Crystal record: Sn6SiS6O2 (Imm2)

This crystal was built from Sn6SiO8 (F-43m) by replacing 75% of the O by S in an ordered pattern.

How was it computed?
Our DFT code relaxed the cell in r2SCAN+rVV10, with our DFT code's soft PAW datasets, plane waves to 500 eV, Gaussian smearing of 0.1 eV. That geometry also served for the hybrid HSE06 (our DFT code).

Computing times, on virtual CPUs of a shared AMD EPYC server
Method | k-points | One run
r2SCAN+rVV10 (our DFT code) | 6×6×6 | 2.5 min on 2 CPUs
HSE06 (our DFT code) | 3×3×3 | 76 s on 2 CPUs
HSE03 (VASP) | 3×3×3 | not given
One run is the wall time to compute the 15-atom cell from scratch, at fixed geometry with those k-points, plus any analysis of its bands, orbitals and charges, which differs between methods.

The cell's proportions changed by 22% as it relaxed. A machine-learned potential finds that this structure, once disturbed, distorts and gains at least 41 meV per atom. The formation energy's elemental references include the S8 molecule.

Where are the atoms?
The crystal is orthorhombic (Imm2). Its primitive cell in fractional coordinates:
a, b, c = 8.985, 7.924, 7.924 Å; α, β, γ = 60.69°, 55.46°, 55.46°
S 0.1302 0.1697 0.1697
S 0.5304 0.1697 0.1697
S 0.9397 0.8433 0.8433
S 0.3737 0.8433 0.8433
S 0.8531 0.8925 0.4013
S 0.8531 0.4013 0.8925
O 0.134 0.197 0.535
O 0.134 0.535 0.197
Si 0.2236 0.2764 0.2764
Sn 0.7029 0.2971 0.2971
Sn 0.8062 0.251 0.7168
Sn 0.3107 0.6893 0.6893
Sn 0.226 0.7168 0.251
Sn 0.8062 0.7168 0.251
Sn 0.226 0.251 0.7168

What is known of its stability?
At 0 K, r2SCAN+rVV10 finds it unstable, with imaginary vibration at the zone centre (down to 62i cm⁻¹).

What does the calculation predict?
Method | Band gap (eV) | Formation energy (eV/atom) | Volume per atom (Å³) | Harmonic-mean electron mass (m_e)
r2SCAN+rVV10 | 1.03 | −0.827 | 24.73 | 0.488
HSE06 | 1.45 | n/a | n/a | n/a

In r2SCAN+rVV10 the gap is indirect; the valence edge is mainly S p and Sn s; the conduction edge is mainly Sn p.